Computed properties of IrCuIn4 (P4/mmm)

The starting structure is a calculated one from the Open Quantum Materials Database.

Our DFT code relaxed the cell in r2SCAN, with our DFT code's soft PAW datasets, plane waves to 500 eV, Gaussian smearing of 0.1 eV. A copy was also relaxed with the hybrid HSE06 (our DFT code).

Computing times, on virtual CPUs of a shared AMD EPYC server
Method | k-points | One run
r2SCAN (our DFT code) | 8×8×6 | 49 s on 1 CPU
r2SCAN+rVV10 (VASP) | 8×8×6 | not given
OFR2 (VASP) | 8×8×6 | not given
HSE06 (our DFT code) | 7×7×5 | 48 s on 4 CPUs
One run is the wall time to compute the 6-atom cell from scratch, at fixed geometry with those k-points, plus any analysis of its bands, orbitals and charges, which differs between methods.

The plasma energy is the unscreened one, from the bands' slopes on the Fermi surface, which was sampled on a fine grid of its own, and not on the k-mesh. It is not the plasmon's energy, which is shifted by transitions between bands. Among metals that have been measured, Drude fits to optical data mostly come within 10% of such values for simple and noble metals. They are up to about 40% lower for transition metals and their compounds, and lower still for strongly correlated ones. The mean over directions is a root mean square. Spin-orbit coupling can matter with Ir: in tests on metals with 5d elements, it lowered the plasma energy by 5% typically and 17% at most. The resistivity is only the part that phonons cause in a perfect, ordered crystal, by the Boltzmann equation with harmonic phonons and no thermal expansion. In tests, half of 74 compounds measured 1.1 to 2 times r2SCAN's value, or 1.2 to 2.1 times PBEsol's, in part from their defects. A quarter measured more, carbides often several times as much, and a few about a third less than was computed. Spin-orbit coupling is left out, and can matter with Ir: in tests with Ta, W, Re, Ir and Pt, leaving it out put the resistivity 4 to 36% low. The mean over directions is the inverse of the mean conductivity, and is near a polycrystal's value. HSE06 tends to make a metal's bands too wide and its moments too large, so a GGA is often nearer to measurement.

The crystal is tetragonal (P4/mmm). Its primitive cell in extended XYZ format, in Å:
6
Lattice="4.481 0 0 0 4.481 0 0 0 6.316" pbc="T T T"
Cu 2.24 2.24 3.158
In 0 2.24 1.583
In 0 2.24 4.733
In 2.24 0 1.583
In 2.24 0 4.733
Ir 0 0 0

At 0 K, r2SCAN finds no imaginary vibration in a supercell of 108 atoms.

Property | Method and value
Formation energy (eV/atom) | r2SCAN gives −0.176, HSE06 gives −0.170
Volume per atom (Å³) | r2SCAN gives 21.14, HSE06 gives 21.20
Resistivity from phonons at 300 K (mean over directions), in μΩ cm | r2SCAN gives 10.34
Drude plasma energy (mean over directions), in eV | r2SCAN gives 6.83

It has no band gap in r2SCAN, and the states at the Fermi level are mainly In p and Ir d. It has none in HSE06 either. BLYP in the program VASP disagrees on the volume per atom, giving 23.63 Å³. Local-orbital vdW-DF-cx in the program SIESTA disagrees on the formation energy, giving 0.015 eV/atom.